Crystal record: Rb2AgF3 (Immm)

Rb2AgF3 was derived from Na2AgF3 (Immm) by replacing Na by Rb.

r2SCAN: meta-GGA DFT (our DFT code), gave the structure
HSE06: hybrid DFT (VASP), at the r2SCAN geometry
PBEsol: plane-wave DFT (our DFT code), relaxed for itself

Computing times, on virtual CPUs of a shared AMD EPYC server
Method | k-points | One run
r2SCAN (our DFT code) | 8×8×8 | 50 s on 1 CPU
PBEsol (our DFT code) | 8×8×8 | 30 s on 1 CPU
r2SCAN+SOC (our DFT code) | 8×8×8 | 80 s on 1 CPU
HSE06 (VASP) | 4×4×4 | not given
DD-r2SCANH (VASP) | 4×4×4 | not given
One run is the wall time to compute the 6-atom cell from scratch, at fixed geometry with those k-points, plus any analysis of its bands, orbitals and charges, which differs between methods. One run of DD-r2SCANH (VASP) leaves out the run for its permittivity.

A machine-learned potential finds that this structure, once disturbed, distorts and gains at least 18 meV per atom.

The crystal is orthorhombic (Immm). Its primitive cell in extended XYZ format, in Å:
6
Lattice="-3.7895 0 0 0 5.4696 0 1.8947 -2.7348 -5.6163" pbc="T T T"
F 0 2.735 0
F 0 2.735 -4.04
F -1.895 0 -1.577
Rb -1.895 2.735 -1.893
Rb 0 0 -3.723
Ag 0 0 0

Rb has 6 F at 2.68 to 2.86 Å; Ag has 6 F at 2.46 to 2.73 Å.

Band gap (eV): r2SCAN gives 2.67, HSE06 gives 4.10, PBEsol gives 2.02
Formation energy (eV/atom): r2SCAN gives −2.265, PBEsol gives −2.026
Volume per atom (Å³): r2SCAN gives 19.40, PBEsol gives 19.11
Harmonic-mean electron mass (m_e): r2SCAN gives 0.549, PBEsol gives 0.530
Long-wavelength refractive index: r2SCAN gives 1.55, PBEsol gives 1.62
Highest TO phonon at Γ (cm⁻¹): r2SCAN gives 244, PBEsol gives 239

In r2SCAN the gap is nearly direct; the valence edge is mainly Ag d and F p. The hybrid DD-r2SCANH in the program VASP disagrees on the band gap, giving 6.83 eV.

At 0 K, r2SCAN finds it unstable, with imaginary vibration at the zone centre (down to 60i cm⁻¹).